Relaxed structures: BeS

In BeS, a fraction x of the S atoms was replaced by Se. Every composition used one cell of 8 atoms with 4 of these sites, and the atoms and the lattice relaxed.

BeS (P42/mnm), relaxed in WC (Quantum ESPRESSO):
{"group": "P4_2/mnm", "cell": {"a": 5.881, "c": 3.448}, "sites": [["Be", "4f", 0.1687, 0.1687, 0], ["S", "4g", 0.1915, 0.8085, 0]]}

BeS (P42/mnm), relaxed in TM (VASP):
{"group": "P4_2/mnm", "cell": {"a": 5.867, "c": 3.448}, "sites": [["Be", "4f", 0.1685, 0.1685, 0], ["S", "4g", 0.1919, 0.8081, 0]]}

BeS (P42/mnm), relaxed in SCAN (GPAW):
{"group": "P4_2/mnm", "cell": {"a": 5.908, "c": 3.458}, "sites": [["Be", "4f", 0.1698, 0.1698, 0], ["S", "4g", 0.1907, 0.8093, 0]]}

BeS (P42/mnm), relaxed in B1WC (VASP):
{"group": "P4_2/mnm", "cell": {"a": 5.863, "c": 3.437}, "sites": [["Be", "4f", 0.169, 0.169, 0], ["S", "4g", 0.1914, 0.8086, 0]]}

Be4SeS3 (Amm2), relaxed in HSE06 (our DFT code):
{"group": "Amm2", "cell": {"a": 3.5, "b": 8.393, "c": 8.532}, "sites": [["Be", "2b", 0.5, 0, 0.3408], ["Be", "2b", 0.5, 0, 0.6701], ["Be", "4d", 0, 0.1737, 0.9932], ["S", "2a", 0, 0, 0.808], ["S", "4e", 0.5, 0.1898, 0.5016], ["Se", "2a", 0, 0, 0.1914]]}

Be4SeS3 (Amm2), relaxed in PBEsol (our DFT code):
{"group": "Amm2", "cell": {"a": 3.493, "b": 8.359, "c": 8.499}, "sites": [["Be", "2b", 0.5, 0, 0.3412], ["Be", "2b", 0.5, 0, 0.6698], ["Be", "4d", 0, 0.1734, 0.993], ["S", "2a", 0, 0, 0.8075], ["S", "4e", 0.5, 0.1904, 0.5019], ["Se", "2a", 0, 0, 0.1918]]}

Be4SeS3 (Amm2), relaxed in r2SCAN (our DFT code):
{"group": "Amm2", "cell": {"a": 3.512, "b": 8.409, "c": 8.554}, "sites": [["Be", "2b", 0.5, 0, 0.3409], ["Be", "2b", 0.5, 0, 0.6698], ["Be", "4d", 0, 0.1734, 0.9933], ["S", "2a", 0, 0, 0.8075], ["S", "4e", 0.5, 0.1903, 0.5016], ["Se", "2a", 0, 0, 0.192]]}

Be4SeS3 (Amm2), relaxed in TM (VASP):
{"group": "Amm2", "cell": {"a": 3.499, "b": 8.345, "c": 8.498}, "sites": [["Be", "2b", 0.5, 0, 0.3416], ["Be", "2b", 0.5, 0, 0.6694], ["Be", "4d", 0, 0.1729, 0.993], ["S", "2a", 0, 0, 0.8068], ["S", "4e", 0.5, 0.191, 0.5018], ["Se", "2a", 0, 0, 0.1925]]}

Be4SeS3 (Amm2), relaxed in B1WC (VASP):
{"group": "Amm2", "cell": {"a": 3.488, "b": 8.345, "c": 8.488}, "sites": [["Be", "2b", 0.5, 0, 0.3411], ["Be", "2b", 0.5, 0, 0.6699], ["Be", "4d", 0, 0.1735, 0.993], ["S", "2a", 0, 0, 0.8074], ["S", "4e", 0.5, 0.1904, 0.5018], ["Se", "2a", 0, 0, 0.1919]]}

Be2SeS (Cmmm), relaxed in PBEsol (our DFT code):
{"group": "Cmmm", "cell": {"a": 8.424, "b": 8.687, "c": 3.544}, "sites": [["Be", "4h", 0.1783, 0.5, 0.5], ["Be", "4i", 0, 0.16, 0], ["S", "4g", 0.1891, 0, 0], ["Se", "4j", 0, 0.3072, 0.5]]}

Be2SeS (Cmmm), relaxed in r2SCAN (our DFT code):
{"group": "Cmmm", "cell": {"a": 8.473, "b": 8.745, "c": 3.563}, "sites": [["Be", "4h", 0.1781, 0.5, 0.5], ["Be", "4i", 0, 0.1602, 0], ["S", "4g", 0.189, 0, 0], ["Se", "4j", 0, 0.307, 0.5]]}

Be2SeS (Cmmm), relaxed in WC (Quantum ESPRESSO):
{"group": "Cmmm", "cell": {"a": 8.437, "b": 8.706, "c": 3.551}, "sites": [["Be", "4h", 0.1786, 0.5, 0.5], ["Be", "4i", 0, 0.1601, 0], ["S", "4g", 0.1891, 0, 0], ["Se", "4j", 0, 0.3072, 0.5]]}

Be2SeS (Cmmm), relaxed in TM (VASP):
{"group": "Cmmm", "cell": {"a": 8.405, "b": 8.689, "c": 3.55}, "sites": [["Be", "4h", 0.1776, 0.5, 0.5], ["Be", "4i", 0, 0.1597, 0], ["S", "4g", 0.1898, 0, 0], ["Se", "4j", 0, 0.3065, 0.5]]}

Be2SeS (Cmmm), relaxed in SCAN (GPAW):
{"group": "Cmmm", "cell": {"a": 8.471, "b": 8.74, "c": 3.562}, "sites": [["Be", "4h", 0.1785, 0.5, 0.5], ["Be", "4i", 0, 0.1608, 0], ["S", "4g", 0.1888, 0, 0], ["Se", "4j", 0, 0.3073, 0.5]]}

Be2SeS (Cmmm), relaxed in B1WC (VASP):
{"group": "Cmmm", "cell": {"a": 8.408, "b": 8.676, "c": 3.539}, "sites": [["Be", "4h", 0.1783, 0.5, 0.5], ["Be", "4i", 0, 0.1602, 0], ["S", "4g", 0.1892, 0, 0], ["Se", "4j", 0, 0.3071, 0.5]]}

Be4Se3S (Amm2), relaxed in HSE06 (our DFT code):
{"group": "Amm2", "cell": {"a": 3.603, "b": 8.779, "c": 8.657}, "sites": [["Be", "2a", 0, 0, 0.1793], ["Be", "2a", 0, 0, 0.8316], ["Be", "4e", 0.5, 0.1647, 0.4931], ["S", "2b", 0.5, 0, 0.3104], ["Se", "2b", 0.5, 0, 0.6893], ["Se", "4d", 0, 0.1915, 0.0016]]}

Be4Se3S (Amm2), relaxed in PBEsol (our DFT code):
{"group": "Amm2", "cell": {"a": 3.595, "b": 8.743, "c": 8.621}, "sites": [["Be", "2a", 0, 0, 0.1791], ["Be", "2a", 0, 0, 0.832], ["Be", "4e", 0.5, 0.1644, 0.4928], ["S", "2b", 0.5, 0, 0.3097], ["Se", "2b", 0.5, 0, 0.6898], ["Se", "4d", 0, 0.192, 0.0019]]}

Be4Se3S (Amm2), relaxed in TM (VASP):
{"group": "Amm2", "cell": {"a": 3.601, "b": 8.738, "c": 8.605}, "sites": [["Be", "2a", 0, 0, 0.1784], ["Be", "2a", 0, 0, 0.8327], ["Be", "4e", 0.5, 0.1639, 0.4928], ["S", "2b", 0.5, 0, 0.309], ["Se", "2b", 0.5, 0, 0.6906], ["Se", "4d", 0, 0.1927, 0.0019]]}

Be4Se3S (Amm2), relaxed in B1WC (VASP):
{"group": "Amm2", "cell": {"a": 3.59, "b": 8.731, "c": 8.606}, "sites": [["Be", "2a", 0, 0, 0.1791], ["Be", "2a", 0, 0, 0.832], ["Be", "4e", 0.5, 0.1645, 0.4929], ["S", "2b", 0.5, 0, 0.3097], ["Se", "2b", 0.5, 0, 0.6899], ["Se", "4d", 0, 0.192, 0.0018]]}

BeSe (P42/mnm), relaxed in HSE06 (our DFT code):
{"group": "P4_2/mnm", "cell": {"a": 6.255, "c": 3.654}, "sites": [["Be", "4f", 0.1694, 0.1694, 0], ["Se", "4g", 0.1903, 0.8097, 0]]}

BeSe (P42/mnm), relaxed in WC (Quantum ESPRESSO):
{"group": "P4_2/mnm", "cell": {"a": 6.241, "c": 3.654}, "sites": [["Be", "4f", 0.1691, 0.1691, 0], ["Se", "4g", 0.1909, 0.8091, 0]]}

BeSe (P42/mnm), relaxed in TM (VASP):
{"group": "P4_2/mnm", "cell": {"a": 6.22, "c": 3.653}, "sites": [["Be", "4f", 0.1684, 0.1684, 0], ["Se", "4g", 0.1916, 0.8084, 0]]}

BeSe (P42/mnm), relaxed in B1WC (VASP):
{"group": "P4_2/mnm", "cell": {"a": 6.219, "c": 3.64}, "sites": [["Be", "4f", 0.1692, 0.1692, 0], ["Se", "4g", 0.1909, 0.8091, 0]]}
